Relaxed structures: MgCdTe2

In MgCdTe2, one Cd atom in 8 was replaced by V, In or Bi. All runs used one cell of 32 atoms, in which the atoms and the lattice relaxed.

MgCdTe2 (P4/mmm), relaxed in TPSS (VASP):
{"group": "P4/mmm", "cell": {"a": 4.267, "c": 6.05}, "sites": [["Cd", "1c", 0.5, 0.5, 0], ["Mg", "1b", 0, 0, 0.5], ["Te", "1a", 0, 0, 0], ["Te", "1d", 0.5, 0.5, 0.5]]}

V substituting for Cd in MgCdTe2 (P4/mmm), 1 in 8, spin-polarized, relaxed in LDA (VASP):
{"group": "I4/mmm", "cell": {"a": 11.792, "c": 11.756}, "sites": [["Cd", "2b", 0, 0, 0.5], ["Cd", "4c", 0, 0.5, 0], ["Cd", "8h", 0.2497, 0.2497, 0.5], ["Mg", "16n", 0, 0.2492, 0.249], ["Te", "4d", 0, 0.5, 0.25], ["Te", "4e", 0, 0, 0.2364], ["Te", "8f", 0.25, 0.25, 0.25], ["Te", "8i", 0, 0.2352, 0], ["Te", "8j", 0, 0.2501, 0.5], ["V", "2a", 0, 0, 0]]}

In substituting for Cd in MgCdTe2 (P4/mmm), 1 in 8, relaxed in LDA (VASP):
{"group": "I4/mmm", "cell": {"a": 11.847, "c": 11.842}, "sites": [["Cd", "2b", 0, 0, 0.5], ["Cd", "4c", 0, 0.5, 0], ["Cd", "8h", 0.2497, 0.2497, 0.5], ["In", "2a", 0, 0, 0], ["Mg", "16n", 0, 0.2507, 0.2508], ["Te", "4d", 0, 0.5, 0.25], ["Te", "4e", 0, 0, 0.2501], ["Te", "8f", 0.25, 0.25, 0.25], ["Te", "8i", 0, 0.2494, 0], ["Te", "8j", 0, 0.2503, 0.5]]}

Bi substituting for Cd in MgCdTe2 (P4/mmm), 1 in 8, relaxed in LDA (VASP):
{"group": "I4/mmm", "cell": {"a": 11.882, "c": 11.914}, "sites": [["Bi", "2a", 0, 0, 0], ["Cd", "2b", 0, 0, 0.5], ["Cd", "4c", 0, 0.5, 0], ["Cd", "8h", 0.2487, 0.2487, 0.5], ["Mg", "16n", 0, 0.2516, 0.2517], ["Te", "4d", 0, 0.5, 0.25], ["Te", "4e", 0, 0, 0.2542], ["Te", "8f", 0.25, 0.25, 0.25], ["Te", "8i", 0, 0.2555, 0], ["Te", "8j", 0, 0.2494, 0.5]]}

Bi substituting for Cd in MgCdTe2 (P4/mmm), 1 in 8, relaxed in TPSS (VASP):
{"group": "I4/mmm", "cell": {"a": 12.13, "c": 12.16}, "sites": [["Bi", "2a", 0, 0, 0], ["Cd", "2b", 0, 0, 0.5], ["Cd", "4c", 0, 0.5, 0], ["Cd", "8h", 0.2485, 0.2485, 0.5], ["Mg", "16n", 0, 0.2516, 0.2518], ["Te", "4d", 0, 0.5, 0.25], ["Te", "4e", 0, 0, 0.2533], ["Te", "8f", 0.25, 0.25, 0.25], ["Te", "8i", 0, 0.2546, 0], ["Te", "8j", 0, 0.2493, 0.5]]}
